Crystal record: In2TiAlSbAs3 (Cm)

This crystal was derived from In2GaAlSb4 (Cm; itself made from InGaSb2 by substitution) by replacing 75% of the Sb by As in an ordered pattern, then replacing Ga by Ti.

How was it computed?
VASP relaxed the cell in PBEsol, with PBE PAW potentials (Al, Ti_sv, As, In_d, Sb), a 520 eV cutoff, Gaussian smearing of 0.1 eV. A copy was also relaxed with the machine-learned potential MACE-MPA-0.

Computing times, on virtual CPUs of a shared server
Method | k-points | One run
PBEsol (VASP) | 9×9×5 | 8.3 min on 16 CPUs
MACE-MPA-0 | n/a | under 1 s on 1 CPU
One run is the wall time to compute the 8-atom cell from scratch, at fixed geometry with those k-points, plus any analysis of its bands, orbitals and charges, which differs between methods.

The density of states is a broadened average over interpolated bands, and can be 20% or more from the value at the Fermi level itself. The spins were started parallel, and another order may lie lower.

Where are the atoms?
data_In2TiAlSbAs3
_symmetry_space_group_name_H-M 'Cm'
_symmetry_Int_Tables_number 8
_cell_length_a 13.647
_cell_length_b 4.224
_cell_length_c 7.52
_cell_angle_alpha 90
_cell_angle_beta 101.38
_cell_angle_gamma 90
loop_
_atom_site_label
_atom_site_fract_x
_atom_site_fract_y
_atom_site_fract_z
Al1 0.504 0 0.4963
Ti1 0.9656 0 0.985
In1 0.7564 0 0.2667
In2 0.2584 0 0.7557
Sb1 0.1649 0 0.0547
As1 0.9541 0 0.32
As2 0.6875 0 0.5663
As3 0.4592 0 0.8053

What is known of its stability?
At 0 K, MACE-MPA-0 finds no imaginary vibration in a supercell of 64 atoms.

What does the calculation predict?
Property | PBEsol | MACE-MPA-0
Formation energy (eV/atom) | −0.139 | −0.178
Spin moment per atom (μB) | 0.12 | n/a
Volume per atom (Å³) | 26.56 | 28.23
Bulk modulus (GPa) | n/a | 39
Density of states at E_F (states/eV per atom) | 0.39 | n/a

It has no band gap in PBEsol, and the states at the Fermi level are mainly Ti d.